Computed properties of BaSr2Ag6 (P6/mmm)

The starting structure is a calculated one from the Alexandria database (agm005611353).

Method
Structure relaxed by r2SCAN in our DFT code. Relaxed separately: PBEsol (our DFT code) and the machine-learned potential PET-OMat-S.

Computing times, on virtual CPUs of a shared AMD EPYC server
Method | k-points | One run
r2SCAN (our DFT code) | 5×5×8 | 67 s on 1 CPU
r2SCAN (VASP) | 5×5×8 | not given
PBEsol (our DFT code) | 5×5×8 | 54 s on 1 CPU
HSE06 (our DFT code) | 5×5×8 | 94 s on 8 CPUs
HISS (our DFT code) | 5×5×8 | 1.8 min on 8 CPUs
PET-OMat-S | n/a | under 1 s on 1 CPU
One run is the wall time to compute the 9-atom cell from scratch, at fixed geometry with those k-points, plus any analysis of its bands, orbitals and charges, which differs between methods.

The density of states is a broadened average over interpolated bands, and can be 20% or more from the value at the Fermi level itself.

Structure
The crystal is hexagonal, P6/mmm (No. 191), with a = 8.305 Å, c = 4.168 Å. Its sites are Sr 2c (1/3, 2/3, 0); Ag 6k (0, 0.3356, 1/2); Ba 1a (0, 0, 0).

Stability
At 0 K, PBEsol finds no imaginary vibration at the zone centre.

Properties
Property | r2SCAN | PBEsol | PET-OMat-S
Formation energy (eV/atom) | −0.276 | −0.241 | −0.296
Volume per atom (Å³) | 27.66 | 26.43 | 28.54
Bulk modulus (GPa) | n/a | 42 | 32
Density of states at E_F (states/eV per atom) | 0.36 | 0.35 | n/a
Shear modulus (GPa) | n/a | 18 | 14
Debye temperature from elasticity (K) | n/a | 183 | 164
Highest phonon at Γ (cm⁻¹) | n/a | 159 | 143

It has no band gap in r2SCAN. It has none in HSE06 or HISS either.